Computed properties of Pd6Pt2ZnCd3 (I4mm)

Pd6Pt2ZnCd3 was built from Pd3AuZn2 (P4/mmm) by replacing Au by Pt, then replacing 75% of the Zn by Cd in an ordered pattern.

We optimised the atoms and lattice with plane-wave r2SCAN, keeping the symmetry. For comparison we relaxed it with the hybrid HSEsol and PBEsol.

Computing times, on virtual CPUs of a shared AMD EPYC server
Method | k-points | One run
r2SCAN | 8×8×8 | 3.6 min on 1 CPU
PBEsol | 8×8×8 | 2 min on 1 CPU
r2SCAN+SOC | 8×8×8 | 1.9 min on 4 CPUs
HSEsol | 8×8×8 | 84 s on 16 CPUs
One run is the wall time to compute the 12-atom cell from scratch, at fixed geometry with those k-points, plus any analysis of its bands, orbitals and charges, which differs between methods.

HSEsol tends to make a metal's bands too wide and its moments too large, so a GGA is often nearer to measurement. HSEsol is HSE06's screened hybrid on PBEsol in place of PBE. The density of states is a broadened average over interpolated bands, and can be 20% or more from the value at the Fermi level itself.

The crystal is tetragonal (I4mm). Its primitive cell in POSCAR format:
Pd6Pt2ZnCd3
1.0
-2.9112 2.9112 0
-2.9112 -2.9112 0
2.9112 0 11.1508
Cd Zn Pd Pt
3 1 6 2
Direct
0.0832 0.5832 0.1665
0.5833 0.0833 0.1666
0.4152 0.9152 0.8304
0.9137 0.4137 0.8273
0.9954 0.9954 0.9908
0.4954 0.4954 0.9908
0.1683 0.1683 0.3367
0.6683 0.6683 0.3367
0.3365 0.3365 0.673
0.8365 0.8365 0.673
0.252 0.752 0.504
0.7521 0.2521 0.5042

Formation energy (eV/atom): r2SCAN gives −0.318, PBEsol gives −0.291
Volume per atom (Å³): r2SCAN gives 15.75, HSEsol gives 15.30, PBEsol gives 15.40
Bulk modulus (GPa): r2SCAN gives 160, PBEsol gives 173
Density of states within 0.4 eV of E_F (states/eV per atom): r2SCAN gives 0.68, HSEsol gives 0.43, PBEsol gives 0.75
Shear modulus (GPa): r2SCAN gives 51, PBEsol gives 58

It has no band gap in r2SCAN, and the states at the Fermi level are mainly Pt d and Pd d. It has none in HSEsol either.

At 0 K, the machine-learned potential PET-OMat-S finds no imaginary vibration in a supercell of 48 atoms.